Relaxed structures: Hf3TiCN3

In Hf3TiCN3, every Ti atom was replaced by V or Zr. Each began in the structure of Hf3TiCN3, and the atoms and the lattice relaxed within its symmetry.

Hf3TiCN3 (Pmmm), relaxed in PBEsol (VASP):
{"group": "Pmmm", "cell": {"a": 3.158, "b": 4.463, "c": 6.313}, "sites": [["C", "1d", 0.5, 0, 0.5], ["Hf", "1h", 0.5, 0.5, 0.5], ["Hf", "2q", 0, 0, 0.2466], ["N", "1b", 0.5, 0, 0], ["N", "2r", 0, 0.5, 0.2435], ["Ti", "1f", 0.5, 0.5, 0]]}

Hf3TiCN3 (Pmmm), relaxed in r2SCAN (VASP):
{"group": "Pmmm", "cell": {"a": 3.178, "b": 4.486, "c": 6.35}, "sites": [["C", "1d", 0.5, 0, 0.5], ["Hf", "1h", 0.5, 0.5, 0.5], ["Hf", "2q", 0, 0, 0.247], ["N", "1b", 0.5, 0, 0], ["N", "2r", 0, 0.5, 0.2449], ["Ti", "1f", 0.5, 0.5, 0]]}

Hf3VCN3 (Pmmm), spin-polarized, relaxed in r2SCAN (VASP) (doubtful):
{"group": "Pmmm", "cell": {"a": 3.2, "b": 4.499, "c": 6.316}, "sites": [["C", "1d", 0.5, 0, 0.5], ["Hf", "1h", 0.5, 0.5, 0.5], ["Hf", "2q", 0, 0, 0.2449], ["N", "1b", 0.5, 0, 0], ["N", "2r", 0, 0.5, 0.2491], ["V", "1f", 0.5, 0.5, 0]]}

Hf3ZrCN3 (Pmmm), relaxed in PBEsol (VASP):
{"group": "Pmmm", "cell": {"a": 3.207, "b": 4.529, "c": 6.427}, "sites": [["C", "1d", 0.5, 0, 0.5], ["Hf", "1h", 0.5, 0.5, 0.5], ["Hf", "2q", 0, 0, 0.2521], ["N", "1b", 0.5, 0, 0], ["N", "2r", 0, 0.5, 0.2537], ["Zr", "1f", 0.5, 0.5, 0]]}

Hf3ZrCN3 (Pmmm), relaxed in r2SCAN (VASP):
{"group": "Pmmm", "cell": {"a": 3.225, "b": 4.553, "c": 6.467}, "sites": [["C", "1d", 0.5, 0, 0.5], ["Hf", "1h", 0.5, 0.5, 0.5], ["Hf", "2q", 0, 0, 0.2531], ["N", "1b", 0.5, 0, 0], ["N", "2r", 0, 0.5, 0.2543], ["Zr", "1f", 0.5, 0.5, 0]]}

Hf3VCN3 (Pmmm), held on the lattice of Hf3TiCN3, spin-polarized, relaxed in PBEsol (VASP):
{"group": "Pmmm", "cell": {"a": 3.158, "b": 4.463, "c": 6.313}, "sites": [["C", "1d", 0.5, 0, 0.5], ["Hf", "1h", 0.5, 0.5, 0.5], ["Hf", "2q", 0, 0, 0.2442], ["N", "1b", 0.5, 0, 0], ["N", "2r", 0, 0.5, 0.2435], ["V", "1f", 0.5, 0.5, 0]]}

Hf3VCN3 (Pmmm), held on the lattice of Hf3TiCN3, spin-polarized, relaxed in r2SCAN (VASP) (doubtful):
{"group": "Pmmm", "cell": {"a": 3.178, "b": 4.486, "c": 6.35}, "sites": [["C", "1d", 0.5, 0, 0.5], ["Hf", "1h", 0.5, 0.5, 0.5], ["Hf", "2q", 0, 0, 0.2449], ["N", "1b", 0.5, 0, 0], ["N", "2r", 0, 0.5, 0.249], ["V", "1f", 0.5, 0.5, 0]]}
